TiGeS3Se (P3m1)

This crystal was built from Sn2S3Se (P3m1; itself made from SnS2 by substitution) by making a 1 + 1 superlattice of Sn and Ge (0001) planes, then replacing Sn by Ti.

The geometry is from PBE+D3(BJ) (GPAW, 550 eV cutoff) under symmetry constraints.

Computing times, on virtual CPUs of a shared server
Method | k-points | One run
PBE+D3(BJ) (GPAW) | 13×13×4 | 2.2 min on 2 CPUs
One run is the wall time to compute the 6-atom cell from scratch, at fixed geometry with those k-points, plus any analysis of its bands, orbitals and charges, which differs between methods.

The density of states is a broadened average over interpolated bands, and can be 20% or more from the value at the Fermi level itself. The formation energy's elemental references include the S8 molecule.

The crystal is trigonal (P3m1). Its primitive cell in extended XYZ format, in Å:
6
Lattice="1.7079 -2.9581 0 -3.4158 0 0 0 0 -11.6277" pbc="T T T"
S 0 -1.972 -2.941
S 0 0 -0.028
S 0 0 -5.727
Se -1.708 -0.986 -8.659
Ge -1.708 -0.986 -4.33
Ti 0 -1.972 -10.292

Method | Formation energy (eV/atom) | Volume per atom (Å³) | Density of states at E_F (states/eV per atom)
PBE+D3(BJ) | −0.821 | 19.58 | 0.14

It has no band gap in PBE+D3(BJ), and the states at the Fermi level are mainly Ti d and S p.